Relaxed structures: Pb8Se3Te5

One point defect at a time was put into Pb8Se3Te5: Se vacancy (site 1 of 2); Te vacancy (site 4 of 4); Te interstitial. The perfect cell has 32 atoms. Its lattice was held, and the atoms relaxed.

Pb8Se3Te5 (P-4m2), relaxed in r2SCAN+rVV10:
{"group": "P-4m2", "cell": {"a": 6.375, "c": 12.717}, "sites": [["Pb", "2e", 0, 0, 0.2412], ["Pb", "2f", 0.5, 0.5, 0.2505], ["Pb", "2g", 0, 0.5, 0.0069], ["Pb", "2g", 0, 0.5, 0.487], ["Se", "1a", 0, 0, 0], ["Se", "2g", 0, 0.5, 0.2479], ["Te", "1b", 0.5, 0.5, 0], ["Te", "1c", 0.5, 0.5, 0.5], ["Te", "1d", 0, 0, 0.5], ["Te", "2g", 0, 0.5, 0.7497]]}

A neutral Se vacancy (site 1 of 2) in Pb8Se3Te5 (P-4m2), 32-atom cell, relaxed in r2SCAN:
{"group": "I-42m", "cell": {"a": 9.077, "c": 25.597}, "sites": [["Pb", "4e", 0, 0, 0.1163], ["Pb", "4e", 0, 0, 0.3776], ["Pb", "8h", 0, 0.5, 0.125], ["Pb", "8i", 0.2474, 0.2474, 0.4968], ["Pb", "8i", 0.25, 0.25, 0.2571], ["Se", "2b", 0, 0, 0.5], ["Se", "8i", 0.2499, 0.2499, 0.876], ["Te", "4c", 0, 0.5, 0], ["Te", "4d", 0, 0.5, 0.25], ["Te", "4e", 0, 0, 0.2468], ["Te", "8i", 0.2495, 0.2495, 0.1246]]}

A neutral Se vacancy (site 1 of 2) in Pb8Se3Te5 (P-4m2), 32-atom cell, relaxed in PBEsol:
{"group": "I-42m", "cell": {"a": 8.953, "c": 25.255}, "sites": [["Pb", "4e", 0, 0, 0.1155], ["Pb", "4e", 0, 0, 0.3772], ["Pb", "8h", 0, 0.5, 0.125], ["Pb", "8i", 0.2472, 0.2472, 0.4968], ["Pb", "8i", 0.2499, 0.2499, 0.2564], ["Se", "2b", 0, 0, 0.5], ["Se", "8i", 0.2497, 0.2497, 0.8763], ["Te", "4c", 0, 0.5, 0], ["Te", "4d", 0, 0.5, 0.25], ["Te", "4e", 0, 0, 0.246], ["Te", "8i", 0.2495, 0.2495, 0.1253]]}

A neutral Se vacancy (site 1 of 2) in Pb8Se3Te5 (P-4m2), 32-atom cell, relaxed in r2SCAN+rVV10:
{"group": "I-42m", "cell": {"a": 9.016, "c": 25.435}, "sites": [["Pb", "4e", 0, 0, 0.1147], ["Pb", "4e", 0, 0, 0.3773], ["Pb", "8h", 0, 0.5, 0.1251], ["Pb", "8i", 0.2483, 0.2483, 0.4968], ["Pb", "8i", 0.25, 0.25, 0.2567], ["Se", "2b", 0, 0, 0.5], ["Se", "8i", 0.2498, 0.2498, 0.8762], ["Te", "4c", 0, 0.5, 0], ["Te", "4d", 0, 0.5, 0.25], ["Te", "4e", 0, 0, 0.2463], ["Te", "8i", 0.2494, 0.2494, 0.125]]}

A neutral Te vacancy (site 4 of 4) in Pb8Se3Te5 (P-4m2), 32-atom cell, spin-polarized, relaxed in r2SCAN:
{"group": "I-42m", "cell": {"a": 9.077, "c": 25.597}, "sites": [["Pb", "4e", 0, 0, 0.1164], ["Pb", "4e", 0, 0, 0.3741], ["Pb", "8h", 0, 0.5, 0.1295], ["Pb", "8i", 0.2428, 0.2428, 0.9949], ["Pb", "8i", 0.2499, 0.2499, 0.7547], ["Se", "4d", 0, 0.5, 0.25], ["Se", "8i", 0.2494, 0.2494, 0.8745], ["Te", "2b", 0, 0, 0.5], ["Te", "4c", 0, 0.5, 0], ["Te", "4e", 0, 0, 0.2454], ["Te", "8i", 0.2494, 0.2494, 0.1245]]}

A neutral Te vacancy (site 4 of 4) in Pb8Se3Te5 (P-4m2), 32-atom cell, spin-polarized, relaxed in PBEsol:
{"group": "I-42m", "cell": {"a": 8.953, "c": 25.255}, "sites": [["Pb", "4e", 0, 0, 0.1163], ["Pb", "4e", 0, 0, 0.3732], ["Pb", "8h", 0, 0.5, 0.1295], ["Pb", "8i", 0.2428, 0.2428, 0.9949], ["Pb", "8i", 0.25, 0.25, 0.2545], ["Se", "4d", 0, 0.5, 0.25], ["Se", "8i", 0.2496, 0.2496, 0.8748], ["Te", "2b", 0, 0, 0.5], ["Te", "4c", 0, 0.5, 0], ["Te", "4e", 0, 0, 0.2441], ["Te", "8i", 0.2495, 0.2495, 0.1243]]}

A neutral Te vacancy (site 4 of 4) in Pb8Se3Te5 (P-4m2), 32-atom cell, spin-polarized, relaxed in r2SCAN+rVV10:
{"group": "I-42m", "cell": {"a": 9.016, "c": 25.435}, "sites": [["Pb", "4e", 0, 0, 0.1151], ["Pb", "4e", 0, 0, 0.3738], ["Pb", "8h", 0, 0.5, 0.1294], ["Pb", "8i", 0.2419, 0.2419, 0.9951], ["Pb", "8i", 0.25, 0.25, 0.7546], ["Se", "4d", 0, 0.5, 0.25], ["Se", "8i", 0.2494, 0.2494, 0.8747], ["Te", "2b", 0, 0, 0.5], ["Te", "4c", 0, 0.5, 0], ["Te", "4e", 0, 0, 0.2448], ["Te", "8i", 0.2493, 0.2493, 0.1245]]}

A neutral Te interstitial in Pb8Se3Te5 (P-4m2), 32-atom cell, relaxed in r2SCAN:
33
Lattice="6.4181 -6.4181 0 -6.4181 -6.4181 0 0 6.4181 -12.7983" pbc="T T T"
Te 3.092 -3.254 -12.74
Se 6.213 -0.063 -12.748
Pb -3.604 0.004 -12.693
Te 3.113 3.176 -12.7
Pb 3.27 -0.014 -12.617
Te -0.696 -0.608 -12.062
Pb 0.059 -6.478 -9.658
Se -3.416 -0.1 -9.565
Te -0.098 -3.309 -9.489
Pb 3.148 -3.17 -9.539
Pb -3.259 -3.047 -9.53
Se 3.163 -0.149 -9.511
Te -0.091 3.087 -9.525
Pb 0.296 -0.027 -9.243
Te -0.047 -6.475 -6.554
Pb -3.229 -0.042 -6.473
Pb 3.205 -0.046 -6.427
Te -3.281 -3.268 -6.327
Te 3.14 -3.262 -6.323
Pb 6.374 -3.295 -6.276
Pb -0.041 -3.272 -6.231
Te -0.048 -0.061 -6.14
Pb -0.056 -6.826 -3.439
Te 3.206 -6.463 -3.23
Se -0.14 -9.703 -3.135
Te -3.2 -6.449 -3.12
Pb 3.277 -3.267 -3.122
Pb -3.014 -3.237 -3.144
Se -0.077 -3.081 -3.138
Pb -0.036 -0.158 -3.04
Se 0.626 -5.689 -0.909
Pb -0.086 -9.921 -0.111
Pb -0.102 -3.034 -0.03

A neutral Te interstitial in Pb8Se3Te5 (P-4m2), 32-atom cell, relaxed in PBEsol:
33
Lattice="6.3307 -6.3307 0 -6.3307 -6.3307 0 0 6.3307 -12.6276" pbc="T T T"
Te 3.049 -3.194 -12.567
Se 6.128 -0.059 -12.583
Pb -0.12 3.339 -12.614
Pb -3.561 0.002 -12.533
Te 3.073 3.154 -12.539
Pb 3.213 -0.021 -12.437
Te -0.68 -0.575 -11.898
Pb 0.073 -6.378 -9.548
Pb 3.107 -3.262 -9.406
Te -0.08 -3.221 -9.386
Pb -3.203 -3.14 -9.404
Se -3.298 -0.059 -9.45
Se 3.178 -0.065 -9.379
Te -0.078 3.085 -9.387
Pb 0.311 -0.009 -9.111
Te -0.023 -6.358 -6.48
Pb -3.176 -0.044 -6.407
Pb 3.167 -0.046 -6.353
Te -3.226 -3.207 -6.251
Te 3.108 -3.203 -6.241
Pb 6.278 -3.233 -6.15
Pb -0.053 -3.209 -6.114
Te -0.031 -0.04 -6.05
Pb -0.067 -6.76 -3.411
Te 3.158 -6.374 -3.181
Se -0.053 -9.624 -3.102
Te -3.16 -6.366 -3.087
Pb -3.139 -3.215 -3.098
Pb 3.068 -3.236 -3.079
Se -0.051 -3.092 -3.103
Pb -0.042 -0.164 -2.98
Se 0.645 -5.575 -0.947
Pb -0.093 -9.776 -0.09

A neutral Te interstitial in Pb8Se3Te5 (P-4m2), 32-atom cell, relaxed in r2SCAN+rVV10:
33
Lattice="6.3751 -6.3751 0 -6.3751 -6.3751 0 0 6.3751 -12.7174" pbc="T T T"
Te 3.073 -3.232 -12.659
Se 6.148 -0.051 -12.672
Pb -0.112 3.374 -12.714
Pb -3.593 0.002 -12.615
Te 3.092 3.161 -12.621
Pb 3.218 -0.015 -12.541
Te -0.693 -0.576 -11.989
Pb 0.054 -6.435 -9.609
Pb 3.129 -3.193 -9.475
Pb -3.23 -3.071 -9.468
Se -3.365 -0.087 -9.505
Te -0.085 3.072 -9.463
Te -0.09 -3.281 -9.445
Se 3.16 -0.122 -9.449
Pb 0.292 -0.028 -9.179
Te -0.039 -6.423 -6.527
Pb -3.206 -0.044 -6.445
Pb 3.183 -0.047 -6.392
Te -3.254 -3.242 -6.289
Te 3.125 -3.237 -6.283
Pb 6.33 -3.268 -6.211
Pb -0.042 -3.245 -6.169
Te -0.042 -0.054 -6.096
Pb -0.048 -6.793 -3.434
Te 3.19 -6.426 -3.207
Se -0.107 -9.663 -3.119
Te -3.171 -6.412 -3.098
Pb 3.221 -3.256 -3.098
Pb -3.019 -3.228 -3.121
Se -0.059 -3.08 -3.131
Pb -0.028 -0.152 -3.01
Se 0.604 -5.619 -0.936
Pb -0.09 -9.84 -0.091
